Relaxed structures: SnPbO3

Biaxial strain was applied to SnPbO3 in the (001) plane. Positive strain is tensile. Indices refer to the conventional cell of the ordered crystal (Amm2). The atoms and the rest of the lattice relaxed, so that the only stress is the imposed one.

SnPbO3 (Amm2), unstable to distortion according to a learned potential, relaxed in LDA (GPAW):
{"group": "Amm2", "cell": {"a": 4.024, "b": 5.719, "c": 5.763}, "sites": [["O", "2a", 0, 0, 0.5515], ["O", "4e", 0.5, 0.2307, 0.7906], ["Pb", "2a", 0, 0, 0.963], ["Sn", "2b", 0.5, 0, 0.5112]]}

SnPbO3 (Amm2), -1.2% biaxial strain in the (001) plane, relaxed in LDA (GPAW):
{"group": "Amm2", "cell": {"a": 3.976, "b": 5.65, "c": 5.821}, "sites": [["O", "2a", 0, 0, 0.5537], ["O", "4e", 0.5, 0.2326, 0.789], ["Pb", "2a", 0, 0, 0.9635], ["Sn", "2b", 0.5, 0, 0.5119]]}

SnPbO3 (Amm2), -2.4% biaxial strain in the (001) plane, relaxed in LDA (GPAW):
{"group": "Amm2", "cell": {"a": 3.928, "b": 5.582, "c": 5.881}, "sites": [["O", "2a", 0, 0, 0.556], ["O", "4e", 0.5, 0.2344, 0.7875], ["Pb", "2a", 0, 0, 0.9637], ["Sn", "2b", 0.5, 0, 0.5124]]}

SnPbO3 (Amm2), -3.6% biaxial strain in the (001) plane, relaxed in LDA (GPAW):
{"group": "Amm2", "cell": {"a": 3.88, "b": 5.513, "c": 5.945}, "sites": [["O", "2a", 0, 0, 0.5585], ["O", "4e", 0.5, 0.236, 0.7862], ["Pb", "2a", 0, 0, 0.9635], ["Sn", "2b", 0.5, 0, 0.5126]]}

SnPbO3 (Amm2), -3.6% biaxial strain in the (001) plane, other dimensions held, relaxed in LDA (GPAW):
{"group": "Amm2", "cell": {"a": 3.88, "b": 5.513, "c": 5.763}, "sites": [["O", "2a", 0, 0, 0.5534], ["O", "4e", 0.5, 0.2355, 0.7844], ["Pb", "2a", 0, 0, 0.9728], ["Sn", "2b", 0.5, 0, 0.5119]]}
